Zn3InMnO6 (Cm)

The starting structure is that of Zn3InGaO6 (R3m), with Ga replaced by Mn.

VASP relaxed the atoms and the lattice in PBE+U, with PBE PAW potentials (O, Mn_pv, Zn, In_d), a 520 eV cutoff, Gaussian smearing of 0.05 eV, U = 3.9 eV on Mn d and 7×4×2 k-points along the computed cell's own vectors. r2SCAN was run once at that geometry, with no U, from the same starting spins. The spins are collinear and spin–orbit coupling is left out, so no moment has an orbital part. An atom's moment is the part within a sphere round it, so the atoms' moments needn't add up to the cell's. In a test, such moments on V to Ni lay typically 0.2 to 0.4 μB from measured ordered moments. In a test, a search of spin orders like the one below ended with antiparallel spins for three in four known antiferromagnets, and with parallel ones for seven in eight ferromagnets.

Computing times, on virtual CPUs of a shared Intel Xeon server
Method | k-points | Work | Runs | Total CPU time
PBE+U (VASP) | 7×4×2 | 1 cell of 22 atoms, relaxed | 8 | 7.8 h
r2SCAN (VASP) | 7×4×2 | 1 cell of 22 atoms, fixed geometry | 1 | 84 min
A total includes any relaxation, mostly from another method's geometry, and further runs for band edges, spin states, other properties or references, whose cells and meshes can differ.

The relaxed crystal lies within 0.1 Å of the higher symmetry R3m. In a test of crystals so near a higher symmetry, about one in twenty had stopped over 1 meV per atom short of its minimum. The PBE+U formation energy is against the pure elements, each relaxed by the same method but with no U on Mn. It includes the fitted corrections of Wang et al. (2021) that the Materials Project uses: −0.687 eV for each O and −1.668 eV for each Mn. In a test on known compounds, such values lay typically 0.05 eV per atom from measured enthalpies, and over 0.18 in one case of ten. It doesn't show whether the crystal is stable against other compounds.

The crystal is monoclinic (Cm). Its 22-atom cell in fractional coordinates:
a, b, c = 3.396, 5.832, 13.901 Å; α, β, γ = 97.98°, 90°, 90°
O 0.5 0.4117 0.7392
O 0 0.0912 0.2683
O 0 0.1855 0.5536
O 0.5 0.302 0.4112
O 0.5 0.1941 0.0831
O 0 0.3094 0.9268
O 0 0.9117 0.7392
O 0.5 0.5912 0.2683
O 0.5 0.6855 0.5536
O 0 0.802 0.4112
O 0 0.6941 0.0831
O 0.5 0.8094 0.9268
Mn 0 0.1373 0.4106
Mn 0.5 0.6373 0.4106
Zn 0 0.2603 0.782
Zn 0.5 0.2429 0.2272
Zn 0.5 0.3641 0.5935
Zn 0.5 0.7603 0.782
Zn 0 0.7429 0.2272
Zn 0 0.8641 0.5935
In 0 0.0015 0.0045
In 0.5 0.5015 0.0045

Spin moments in μB, in the same order of atoms:
PBE+U: 0.00 −0.05 −0.05 0.01 0.00 0.00 0.00 0.05 0.05 −0.01 0.00 0.00 3.79 −3.79 0.00 0.00 0.00 0.00 0.00 0.00 0.00 0.00
r2SCAN: 0.00 −0.03 −0.03 0.03 0.00 0.00 0.00 0.03 0.03 −0.03 0.00 0.00 3.61 −3.61 0.00 0.00 0.00 0.00 0.00 0.00 0.00 0.00

Net spin moment of the 22-atom cell: PBE+U gives 0.00 μB, r2SCAN gives 0.00 μB
Formation energy: PBE+U gives −1.874 eV/atom
Volume: PBE+U gives 12.39 Å³ per atom

In PBE+U the state given has antiparallel spins that cancel, and a gap at the computed k-points. Its spins started with sizes of 5 μB on Mn. The cell was doubled to hold this order. The crystal was first relaxed from a start with parallel spins, and two other patterns of signs were then tried at that geometry. The lower lay 21 meV per atom of Mn below the first state, so it was relaxed in its turn and is the one given. The first had parallel spins, with a net moment of 7.97 μB for this cell. An order that wasn't tried may lie lower. The relaxation kept the symmetry of the atoms and their starting spins. Any distortions of under 0.02 Å were then averaged out. The crystal started in the space group R3m and ended in Cm. That change may belong to this one state at 0 K, and need not be seen in a sample.